Monoclinic Nb2As2P from first principles

This crystal was built from Mo2P3 (P-6m2) by replacing 66.7% of the P by As in an ordered pattern, then rearranging the As and P atoms into a pattern of space group Cm, then replacing Mo by Nb.

Our DFT code relaxed the cell in r2SCAN, with our DFT code's soft PAW datasets, plane waves to 500 eV, Gaussian smearing of 0.1 eV. That geometry also served for the hybrid HSE06 (our DFT code). A copy was also relaxed with PBEsol (our DFT code).

Computing times, on virtual CPUs of a shared AMD EPYC server
Method | k-points | One run
r2SCAN (our DFT code) | 10×6×10 | 2.4 min on 4 CPUs
r2SCAN (VASP) | 10×6×10 | not given
PBEsol (our DFT code) | 10×6×10 | 2.4 min on 2 CPUs
rMS-RPBEl (VASP) | 10×6×10 | not given
r2SCAN+SOC (our DFT code) | 10×6×10 | 4.3 min on 6 CPUs
HSE06 (our DFT code) | 10×6×10 | 4.1 min on 16 CPUs
HSE12 (our DFT code) | 10×6×10 | 4.2 min on 16 CPUs
One run is the wall time to compute the 10-atom cell from scratch, at fixed geometry with those k-points, plus any analysis of its bands, orbitals and charges, which differs between methods.

The formation energy's elemental references include orthorhombic P. HSE06 tends to make a metal's bands too wide and its moments too large, so a GGA is often nearer to measurement. The density of states is a broadened average over interpolated bands, and can be 20% or more from the value at the Fermi level itself.

{"space_group": "Cm (No. 8)", "abc_angstrom": [18.7, 3.458, 6.016], "angles": [90, 108.64, 90], "sites": [["As", "2a", 0.0012, 0, 0.3343], ["P", "2a", 0.498, 0, 0.8327], ["As", "2a", 0.1804, 0, 0.5125], ["As", "2a", 0.69, 0, 0.0229], ["As", "2a", 0.314, 0, 0.6492], ["P", "2a", 0.8199, 0, 0.1534], ["Nb", "2a", 0.0935, 0, 0.0801], ["Nb", "2a", 0.5929, 0, 0.6096], ["Nb", "2a", 0.4038, 0, 0.4051], ["Nb", "2a", 0.9062, 0, 0.9059]]}

Property | r2SCAN | HSE06 | PBEsol
Formation energy (eV/atom) | −0.617 | n/a | −0.578
Volume per atom (Å³) | 18.43 | n/a | 17.77
Density of states at E_F (states/eV per atom) | 0.63 | 0.44 | 0.52

It has no band gap in r2SCAN, and the states at the Fermi level are mainly Nb d. It has none in HSE06 or HSE12 either.

At 0 K, the machine-learned potential PET-OMat-S finds no imaginary vibration in a supercell of 80 atoms.